CdZnPbGeAs4 (I-4)

This crystal was built from CdZnGe2As4 (I-4) by replacing 50% of the Ge by Pb in an ordered pattern.

How was it computed?
r2SCAN: meta-GGA DFT (VASP), gave the structure
PBEsol: plane-wave DFT (Quantum ESPRESSO), relaxed for itself
PET-OMAD-S: machine-learned potential, relaxed for itself
LC-ωPBE: hybrid DFT (VASP), at the r2SCAN geometry

Computing times, on virtual CPUs of a shared AMD EPYC server
Method | k-points | One run
r2SCAN (VASP) | 9×9×9 | not given
r2SCAN (GPAW) | 9×9×9 | 11 min on 8 CPUs
PBEsol (Quantum ESPRESSO) | 9×9×9 | not given
mBJ (VASP) | 9×9×9 | not given
HSE06 (VASP) | 5×5×5 | not given
LC-ωPBE (VASP) | 3×3×3 | not given
PET-OMAD-S | n/a | under 1 s on 1 CPU
One run is the wall time to compute the 8-atom cell from scratch, at fixed geometry with those k-points, plus any analysis of its bands, orbitals and charges, which differs between methods. Semilocal runs correct the energies, forces and stresses of LC-ωPBE (VASP) for a coarse k-mesh, and a single run's time leaves them out.

Spin-orbit coupling is left out of the properties listed below, though the crystal holds Pb. LC-ωPBE is a long-range-corrected hybrid that was made for molecules, and leaves out a solid's screening. LC-ωPBE typically makes a semiconductor's gap 4.5 eV too wide.

Where are the atoms?
data_CdZnPbGeAs4
_symmetry_space_group_name_H-M 'I-4'
_symmetry_Int_Tables_number 82
_cell_length_a 5.919
_cell_length_b 5.919
_cell_length_c 11.928
_cell_angle_alpha 90
_cell_angle_beta 90
_cell_angle_gamma 90
loop_
_atom_site_label
_atom_site_fract_x
_atom_site_fract_y
_atom_site_fract_z
Zn1 0.5 0 0.25
Pb1 0 0 0.5
Ge1 0 0.5 0.25
As1 0.2534 0.2589 0.3617
Cd1 0 0 0

Zn has 4 As at 2.50 Å; Cd has 4 As at 2.62 Å; Ge has 4 As at 2.46 Å.

What is known of its stability?
At 0 K, PET-OMAD-S finds no imaginary vibration in a supercell of 64 atoms. Its r2SCAN energy of mixing from CdZnGe2As4 and CdZnPb2As4 in the I-4 structure is +16 meV/atom.

What does the calculation predict?
Method | Band gap (eV) | Formation energy (eV/atom) | Volume per atom (Å³) | Bulk modulus (GPa)
r2SCAN | 0.00 | −0.124 | 26.12 | n/a
PBEsol | 0.00 | −0.002 | 25.79 | n/a
PET-OMAD-S | n/a | 0.006 | 25.77 | 55
LC-ωPBE | 3.94 | n/a | n/a | n/a

It has no band gap in r2SCAN.